Tetragonal MnRh2Cu2 from first principles

The starting structure is that of Pd2Cu3 (P4/mmm), with the Cu on one of its sites replaced by Mn, and Pd replaced by Rh.

VASP relaxed the atoms and the lattice in PBE, with PBE PAW potentials (Mn_pv, Cu, Rh_pv), a 520 eV cutoff, Gaussian smearing of 0.1 eV and 6×6×2 k-points along the computed cell's own vectors. The spins are collinear and spin–orbit coupling is left out, so no moment has an orbital part. An atom's moment is the part within a sphere round it, so the atoms' moments needn't add up to the cell's. In a test, such moments on V to Ni lay typically 0.2 to 0.4 μB from measured ordered moments. In a test, a search of spin orders like the one below ended with antiparallel spins for three in four known antiferromagnets, and with parallel ones for seven in eight ferromagnets.

Computing times, on virtual CPUs of a shared Intel Xeon server
Method | k-points | Work | Runs | Total CPU time
PBE (VASP) | 6×6×2 | 1 cell of 20 atoms, relaxed | 10 | 9.6 h
A total includes any relaxation, mostly from another method's geometry, and further runs for band edges, spin states, other properties or references, whose cells and meshes can differ.

A machine-learned potential finds that the relaxed structure, once disturbed, distorts and gains about 16 meV per atom or more. The PBE formation energy is against the pure elements, each relaxed by the same method, and has no fitted corrections. In a test on known compounds, such values lay typically 0.05 eV per atom from measured enthalpies, and over 0.18 in one case of ten.

The crystal is tetragonal (P4/mmm). Its 20-atom cell in extended XYZ format, in Å:
20
Lattice="-3.0695 -3.0695 0 -3.0695 3.0695 0 0 0 -13.9905" pbc="T T T"
Mn -1.535 -1.535 -12.608
Mn -1.535 -1.535 -1.383
Mn -1.535 1.535 -12.608
Mn -1.535 1.535 -1.383
Cu -1.535 -1.535 -9.777
Cu -1.535 -1.535 -6.995
Cu -1.535 -1.535 -4.213
Cu 0 0 0
Cu -1.535 1.535 -9.777
Cu -1.535 1.535 -6.995
Cu -1.535 1.535 -4.213
Cu -3.069 0 0
Rh 0 0 -11.249
Rh 0 0 -8.391
Rh 0 0 -5.599
Rh 0 0 -2.741
Rh -3.069 0 -11.249
Rh -3.069 0 -8.391
Rh -3.069 0 -5.599
Rh -3.069 0 -2.741

Spin moments in μB, in the same order of atoms:
PBE: 3.30 −3.30 −3.30 3.30 −0.04 0.00 0.04 0.00 0.04 0.00 −0.04 0.00 0.00 0.00 0.00 0.00 0.00 0.00 0.00 0.00

Property | Method and value
Net spin moment of the 20-atom cell | PBE gives 0.00 μB
Formation energy | PBE gives 0.041 eV/atom
Volume | PBE gives 13.18 Å³ per atom

In PBE the state given has antiparallel spins that cancel, and no gap or one of under 0.1 eV. Its spins started with sizes of 4 μB on Mn. The cell was doubled to hold this order. The crystal was first relaxed from a start with parallel spins, and two other patterns of signs were then tried at that geometry. The lower lay 205 meV per atom of Mn below the first state, so it was relaxed in its turn and is the one given. The first had antiparallel spins that don't cancel, with a net moment of 12.15 μB for this cell. An order that wasn't tried may lie lower. The relaxation kept the symmetry of the atoms and their starting spins. Any distortions of under 0.02 Å were then averaged out.

As the formation energy is positive, the crystal is unstable against its elements in this method.